Computed properties of BaSrF4 (Pmn21)

The starting structure is that of BaF2 (Pnma), with 1/2 of the Ba replaced by Sr in one ordered arrangement.

Method
Structure relaxed by PBE in the program GPAW. Also run on that structure: the hybrid HSE06@PBE (GPAW). Relaxed separately: the machine-learned potential PET-MAD-S 1.6.

Computing times, on virtual CPUs of a shared server
Method | k-points | One run
PBE (GPAW) | 6×4×3 | 4.2 min on 4 CPUs
HSE06@PBE (GPAW) | 4×2×2 | 8.5 min on 2 CPUs
PET-MAD-S 1.6 | n/a | under 1 s on 1 CPU
One run is the wall time to compute the 12-atom cell from scratch, at fixed geometry with those k-points, plus any analysis of its bands, orbitals and charges, which differs between methods.

Structure
The crystal is orthorhombic (Pmn21). Its primitive cell in POSCAR format:
BaSrF4
1.0
4.018 0 0
0 6.6309 0
0 0 7.7614
F Sr Ba
8 2 2
Direct
0.5 0.733 0.6682
0.5 0.0835 0.4209
0 0.7621 0.3492
0 0.3613 0.5757
0 0.267 0.1682
0 0.9165 0.9209
0.5 0.6387 0.0757
0.5 0.2379 0.8492
0.5 0.0097 0.099
0 0.9903 0.599
0 0.5087 0.887
0.5 0.4913 0.387

Sr has 7 F at 2.46 to 2.69 Å.

Properties
Property | Method and value
Band gap (eV) | PBE gives 6.78, HSE06@PBE gives 8.85
Formation energy (eV/atom) | PBE gives −3.830, PET-MAD-S 1.6 gives −4.208
Volume per atom (Å³) | PBE gives 17.23, PET-MAD-S 1.6 gives 16.38
Bulk modulus (GPa) | PET-MAD-S 1.6 gives 60
Harmonic-mean electron mass (m_e) | PBE gives 0.482

In PBE the gap is nearly direct; the valence edge is mainly F p; the conduction edge is mainly F s and Sr s.

Stability
At 0 K, PET-MAD-S 1.6 finds no imaginary vibration in a supercell of 48 atoms.